Relaxed structures: Fe6AlGe

One point defect at a time was put into Fe6AlGe: Al-on-Fe antisite (site 2 of 2); Ge-on-Fe antisite (site 2 of 2). The perfect cell has 24 atoms. Its lattice was held, and the atoms relaxed.

A neutral Al-on-Fe antisite (site 2 of 2) in Fe6AlGe (P-6m2), 24-atom cell, spin-polarized, relaxed in r2SCAN:
24
Lattice="2.5852 -4.4778 -4.2287 -5.1705 0 -4.2287 2.5852 4.4778 -4.2287" pbc="T T T"
Al 0.013 -0.016 -12.621
Fe -1.288 -2.26 -8.467
Al -0.011 0.006 -8.457
Fe 2.567 0.055 -8.482
Fe -1.345 2.22 -8.456
Fe 1.236 -2.25 -8.433
Fe 0.009 -1.547 -6.361
Ge 2.624 -1.428 -6.351
Fe -1.367 0.738 -6.354
Fe 1.36 0.779 -6.371
Fe -1.241 -3.712 -6.325
Ge -2.576 -1.498 -6.343
Fe -3.813 0.774 -6.336
Fe 3.847 0.815 -6.332
Fe -2.579 2.91 -6.315
Ge -0.037 2.92 -6.336
Fe 2.593 2.915 -6.35
Fe 1.228 -2.262 -4.25
Al 0.021 -0.003 -4.294
Fe -1.272 -2.232 -4.219
Fe -2.598 0.068 -4.207
Fe 2.575 0.055 -4.23
Fe 1.327 2.219 -4.229
Al -1.273 0.735 -2.114

A neutral Al-on-Fe antisite (site 2 of 2) in Fe6AlGe (P-6m2), 24-atom cell, spin-polarized, relaxed in PBEsol:
24
Lattice="2.5394 -4.3984 -4.1225 -5.0788 0 -4.1225 2.5394 4.3984 -4.1225" pbc="T T T"
Al 0.021 -0.017 -12.317
Fe 1.287 0.727 -10.295
Fe 2.539 0.041 -8.259
Fe -1.321 2.169 -8.259
Fe -1.235 -2.23 -8.249
Fe 1.234 -2.22 -8.231
Al -0.003 0.002 -8.245
Fe -2.538 0.06 -8.231
Al 1.224 -3.639 -6.184
Ge -2.528 -1.473 -6.184
Fe 0.013 -1.478 -6.195
Ge 2.577 -1.385 -6.18
Fe -1.328 0.732 -6.185
Fe -3.783 0.762 -6.178
Fe 1.324 0.767 -6.202
Fe 3.781 0.784 -6.183
Fe -2.542 2.869 -6.165
Ge -0.052 2.859 -6.188
Fe 2.528 2.896 -6.19
Al 0.025 -0.01 -4.173
Fe -1.226 -2.214 -4.119
Fe 1.243 -2.217 -4.118
Fe -2.537 0.032 -4.127
Fe 1.296 2.184 -4.123

A neutral Al-on-Fe antisite (site 2 of 2) in Fe6AlGe (P-6m2), 24-atom cell, spin-polarized, relaxed in r2SCAN+rVV10:
24
Lattice="2.5753 -4.4605 -4.2119 -5.1506 0 -4.2119 2.5753 4.4605 -4.2119" pbc="T T T"
Al 0.013 -0.016 -12.57
Fe -1.283 -2.251 -8.434
Fe 1.238 -2.239 -8.4
Al -0.01 0.006 -8.424
Fe 2.558 0.048 -8.447
Fe -1.335 2.214 -8.425
Fe -1.239 -3.7 -6.299
Ge -2.565 -1.493 -6.318
Fe 0.01 -1.537 -6.337
Ge 2.613 -1.423 -6.325
Fe -1.363 0.738 -6.332
Fe -3.805 0.771 -6.311
Fe 1.353 0.774 -6.347
Fe 3.83 0.811 -6.304
Fe -2.569 2.902 -6.289
Ge -0.036 2.909 -6.311
Fe 2.581 2.91 -6.325
Al 0.02 -0.003 -4.278
Fe 1.227 -2.252 -4.231
Fe -1.267 -2.223 -4.202
Fe 2.566 0.049 -4.211
Fe -2.587 0.064 -4.193
Fe 1.325 2.209 -4.212
Al -1.274 0.735 -2.106

A neutral Ge-on-Fe antisite (site 2 of 2) in Fe6AlGe (P-6m2), 24-atom cell, spin-polarized, relaxed in r2SCAN:
24
Lattice="2.5852 -4.4778 -4.2287 -5.1705 0 -4.2287 2.5852 4.4778 -4.2287" pbc="T T T"
Al 0.006 -0.016 -12.605
Fe -1.297 0.835 -10.558
Fe -1.299 -2.25 -8.459
Al -0.014 0.008 -8.457
Fe 2.564 0.032 -8.496
Fe -1.35 2.228 -8.469
Fe 1.254 -2.236 -8.418
Fe 0.018 -1.55 -6.365
Fe -1.371 0.705 -6.357
Fe 1.385 0.778 -6.385
Fe 2.576 2.93 -6.358
Fe -1.234 -3.718 -6.321
Ge -2.578 -1.497 -6.343
Ge 2.671 -1.384 -6.349
Fe -3.835 0.782 -6.328
Fe -2.567 2.889 -6.301
Ge -0.051 2.857 -6.337
Fe 1.22 -2.255 -4.251
Al 0.017 0.002 -4.31
Fe -1.286 -2.228 -4.227
Fe -2.608 0.071 -4.207
Fe 2.566 0.055 -4.217
Fe 1.331 2.217 -4.229
Ge -1.287 0.743 -2.114

A neutral Ge-on-Fe antisite (site 2 of 2) in Fe6AlGe (P-6m2), 24-atom cell, spin-polarized, relaxed in PBEsol:
24
Lattice="2.5394 -4.3984 -4.1225 -5.0788 0 -4.1225 2.5394 4.3984 -4.1225" pbc="T T T"
Al 0.02 -0.019 -12.305
Fe 1.289 0.719 -10.297
Fe 2.545 0.026 -8.284
Fe -1.325 2.17 -8.267
Fe -1.244 -2.222 -8.245
Fe 1.25 -2.217 -8.206
Al 0 0 -8.245
Fe -2.542 0.062 -8.223
Ge 1.196 -3.623 -6.184
Ge -2.533 -1.47 -6.184
Fe 0.022 -1.475 -6.193
Ge 2.627 -1.342 -6.183
Fe -1.341 0.706 -6.181
Fe -3.817 0.769 -6.169
Fe 1.342 0.761 -6.213
Fe 3.797 0.808 -6.186
Ge -0.064 2.795 -6.185
Fe -2.527 2.855 -6.154
Fe 2.504 2.922 -6.199
Al 0.027 -0.007 -4.185
Fe -1.237 -2.21 -4.123
Fe 1.254 -2.208 -4.131
Fe -2.539 0.018 -4.114
Fe 1.298 2.183 -4.122

A neutral Ge-on-Fe antisite (site 2 of 2) in Fe6AlGe (P-6m2), 24-atom cell, spin-polarized, relaxed in r2SCAN+rVV10:
24
Lattice="2.5753 -4.4605 -4.2119 -5.1506 0 -4.2119 2.5753 4.4605 -4.2119" pbc="T T T"
Al 0.007 -0.015 -12.555
Fe -1.294 0.831 -10.514
Fe 2.556 0.027 -8.462
Fe -1.293 -2.241 -8.427
Fe 1.255 -2.227 -8.386
Al -0.014 0.008 -8.424
Fe -1.34 2.221 -8.435
Fe 1.376 0.773 -6.36
Fe -1.231 -3.705 -6.295
Ge -2.567 -1.491 -6.318
Fe 0.017 -1.542 -6.341
Ge 2.658 -1.38 -6.324
Fe -1.367 0.705 -6.334
Fe -3.826 0.779 -6.303
Ge -0.051 2.848 -6.312
Fe -2.557 2.882 -6.275
Fe 2.563 2.924 -6.333
Al 0.017 0.002 -4.292
Fe -1.281 -2.22 -4.208
Fe 1.22 -2.246 -4.233
Fe -2.596 0.067 -4.191
Fe 2.557 0.05 -4.2
Fe 1.328 2.207 -4.212
Ge -1.287 0.743 -2.106
